Relaxed structures: V2AlC

Biaxial strain was applied to V2AlC in the (11-20) plane. Positive strain is tensile. The atoms and the rest of the lattice relaxed, so that the only stress is the imposed one.

V2AlC (P63/mmc), relaxed in vdW-DF2 (VASP):
{"group": "P6_3/mmc", "cell": {"a": 2.955, "c": 13.239}, "sites": [["Al", "2c", "1/3", "2/3", 0.25], ["C", "2a", 0, 0, 0], ["V", "4f", "1/3", "2/3", 0.5864]]}

V2AlC (P63/mmc), -0.8% biaxial strain in the (11-20) plane, relaxed in r2SCAN (VASP):
{"group": "Cmcm", "cell": {"a": 2.9, "b": 4.959, "c": 13.014}, "sites": [["Al", "4c", 0, 0.3303, 0.75], ["C", "4a", 0, 0, 0], ["V", "8f", 0, 0.334, 0.0865]]}

V2AlC (P63/mmc), -0.8% biaxial strain in the (11-20) plane, relaxed in PBEsol (VASP):
{"group": "Cmcm", "cell": {"a": 2.894, "b": 4.95, "c": 12.926}, "sites": [["Al", "4c", 0, 0.3305, 0.75], ["C", "4a", 0, 0, 0], ["V", "8f", 0, 0.334, 0.0855]]}

V2AlC (P63/mmc), -0.8% biaxial strain in the (11-20) plane, relaxed in vdW-DF2 (VASP):
{"group": "Cmcm", "cell": {"a": 2.968, "b": 5.077, "c": 13.133}, "sites": [["Al", "4c", 0, 0.3308, 0.75], ["C", "4a", 0, 0, 0], ["V", "8f", 0, 0.3339, 0.0868]]}

V2AlC (P63/mmc), -1.6% biaxial strain in the (11-20) plane, relaxed in r2SCAN (VASP):
{"group": "Cmcm", "cell": {"a": 2.915, "b": 4.919, "c": 12.909}, "sites": [["Al", "4c", 0, 0.3269, 0.75], ["C", "4a", 0, 0, 0], ["V", "8f", 0, 0.3347, 0.0869]]}

V2AlC (P63/mmc), -1.6% biaxial strain in the (11-20) plane, relaxed in PBEsol (VASP):
{"group": "Cmcm", "cell": {"a": 2.907, "b": 4.91, "c": 12.821}, "sites": [["Al", "4c", 0, 0.3273, 0.75], ["C", "4a", 0, 0, 0], ["V", "8f", 0, 0.3347, 0.086]]}

V2AlC (P63/mmc), -1.6% biaxial strain in the (11-20) plane, relaxed in vdW-DF2 (VASP):
{"group": "Cmcm", "cell": {"a": 2.984, "b": 5.036, "c": 13.027}, "sites": [["Al", "4c", 0, 0.3278, 0.75], ["C", "4a", 0, 0, 0], ["V", "8f", 0, 0.3346, 0.0873]]}

V2AlC (P63/mmc), -2.4% biaxial strain in the (11-20) plane, relaxed in r2SCAN (VASP):
{"group": "Cmcm", "cell": {"a": 2.932, "b": 4.879, "c": 12.804}, "sites": [["Al", "4c", 0, 0.323, 0.75], ["C", "4a", 0, 0, 0], ["V", "8f", 0, 0.3356, 0.0873]]}

V2AlC (P63/mmc), -2.4% biaxial strain in the (11-20) plane, relaxed in PBEsol (VASP):
{"group": "Cmcm", "cell": {"a": 2.922, "b": 4.87, "c": 12.717}, "sites": [["Al", "4c", 0, 0.3236, 0.75], ["C", "4a", 0, 0, 0], ["V", "8f", 0, 0.3355, 0.0865]]}

V2AlC (P63/mmc), -2.4% biaxial strain in the (11-20) plane, relaxed in vdW-DF2 (VASP):
{"group": "Cmcm", "cell": {"a": 3.0, "b": 4.995, "c": 12.922}, "sites": [["Al", "4c", 0, 0.3245, 0.75], ["C", "4a", 0, 0, 0], ["V", "8f", 0, 0.3354, 0.0877]]}

V2AlC (P63/mmc), -2.4% biaxial strain in the (11-20) plane, other dimensions held, relaxed in r2SCAN (VASP):
{"group": "Cmcm", "cell": {"a": 2.886, "b": 4.879, "c": 12.804}, "sites": [["Al", "4c", 0, 0.327, 0.75], ["C", "4a", 0, 0, 0], ["V", "8f", 0, 0.3348, 0.0878]]}

V2AlC (P63/mmc), -2.4% biaxial strain in the (11-20) plane, other dimensions held, relaxed in PBEsol (VASP):
{"group": "Cmcm", "cell": {"a": 2.881, "b": 4.87, "c": 12.717}, "sites": [["Al", "4c", 0, 0.3271, 0.75], ["C", "4a", 0, 0, 0], ["V", "8f", 0, 0.3348, 0.0869]]}

V2AlC (P63/mmc), -2.4% biaxial strain in the (11-20) plane, other dimensions held, relaxed in vdW-DF2 (VASP):
{"group": "Cmcm", "cell": {"a": 2.955, "b": 4.995, "c": 12.922}, "sites": [["Al", "4c", 0, 0.3278, 0.75], ["C", "4a", 0, 0, 0], ["V", "8f", 0, 0.3347, 0.0881]]}
